Relaxed structures: Pd2NCl

In Pd2NCl, every Pd atom was replaced by Ni, Cu or Pt. Each began in the structure of Pd2NCl, and the atoms and the lattice relaxed within its symmetry.

Pt2NCl (P42), held on the lattice of Pd2NCl, relaxed in PBE (VASP):
{"group": "P4_2", "cell": {"a": 7.235, "c": 6.068}, "sites": [["Cl", "4d", 0.2423, 0.4436, 0.8075], ["N", "4d", 0.037, 0.2531, 0.2052], ["Pt", "2a", 0, 0, 0.1549], ["Pt", "2c", 0, 0.5, 0.0943], ["Pt", "4d", 0.1021, 0.3388, 0.4877]]}
